Crystal record: CoNi2TiAl4 (Pmmm)

This crystal was derived from CoNi2CuAl4 (Pmmm; itself made from NiAl by substitution) by replacing Cu by Ti.

Method
The geometry is from PBEsol (GPAW, 650 eV cutoff) under symmetry constraints. Values from the machine-learned potential SevenNet-l3i5 and PBE (VASP) follow a separate relaxation.

Computing times, on virtual CPUs of a shared server
Method | k-points | One run
PBEsol (GPAW) | 13×7×7 | 1.9 min on 8 CPUs
PBE (VASP) | 13×7×7 | not given
SCAN (VASP) | 13×7×7 | not given
SevenNet-l3i5 | n/a | under 1 s on 1 CPU
One run is the wall time to compute the 8-atom cell from scratch, at fixed geometry with those k-points, plus any analysis of its bands, orbitals and charges, which differs between methods.

The density of states is a broadened average over interpolated bands, and can be 20% or more from the value at the Fermi level itself. The properties listed below are for a state with no moment on Co or Ni.

Structure
data_CoNi2TiAl4
_symmetry_space_group_name_H-M 'Pmmm'
_symmetry_Int_Tables_number 47
_cell_length_a 2.896
_cell_length_b 5.862
_cell_length_c 6.012
_cell_angle_alpha 90
_cell_angle_beta 90
_cell_angle_gamma 90
loop_
_atom_site_label
_atom_site_fract_x
_atom_site_fract_y
_atom_site_fract_z
Al1 0.5 0.239 0.2311
Co1 0 0.5 0
Ni1 0 0 0
Ni2 0 0 0.5
Ti1 0 0.5 0.5

Properties
Property | PBEsol | SevenNet-l3i5 | PBE
Formation energy (eV/atom) | −0.474 | −0.564 | −0.475
Volume per atom (Å³) | 12.76 | 12.85 | 13.12
Bulk modulus (GPa) | n/a | 151 | n/a
Density of states at E_F (states/eV per atom) | 0.67 | n/a | 0.69

It has no band gap in PBEsol, and the states at the Fermi level are mainly Co d, Ni d and Ti d.

Stability
At 0 K, SevenNet-l3i5 finds no imaginary vibration in a supercell of 16 atoms.